Relaxed structures: BaCuRuAs2

One point defect at a time was put into BaCuRuAs2: Ru vacancy; Ru-on-Cu antisite. The perfect cell has 25 atoms. Its lattice was held, and the atoms relaxed.

A neutral Ru vacancy in BaCuRuAs2 (I-4m2), 25-atom cell, relaxed in PBE:
{"group": "I-4", "cell": {"a": 9.23, "c": 12.673}, "sites": [["As", "4e", 0, 0, 0.3495], ["As", "8g", 0.1007, 0.7027, 0.8572], ["As", "8g", 0.1016, 0.7002, 0.1466], ["Ba", "2a", 0, 0, 0], ["Ba", "8g", 0.099, 0.6993, 0.5057], ["Cu", "2c", 0, 0.5, 0.25], ["Cu", "8g", 0.1002, 0.2046, 0.7497], ["Ru", "8g", 0.1014, 0.1997, 0.2483]]}

A neutral Ru-on-Cu antisite in BaCuRuAs2 (I-4m2), 25-atom cell, relaxed in PBE:
{"group": "I-4", "cell": {"a": 9.23, "c": 12.673}, "sites": [["As", "4f", 0, 0.5, 0.1024], ["As", "8g", 0.0967, 0.1995, 0.8966], ["As", "8g", 0.1025, 0.196, 0.6065], ["Ba", "2d", 0, 0.5, 0.75], ["Ba", "8g", 0.0983, 0.2021, 0.2507], ["Cu", "8g", 0.0949, 0.7005, 0.5007], ["Ru", "2a", 0, 0, 0], ["Ru", "2b", 0, 0, 0.5], ["Ru", "8g", 0.1049, 0.7003, 0.9992]]}
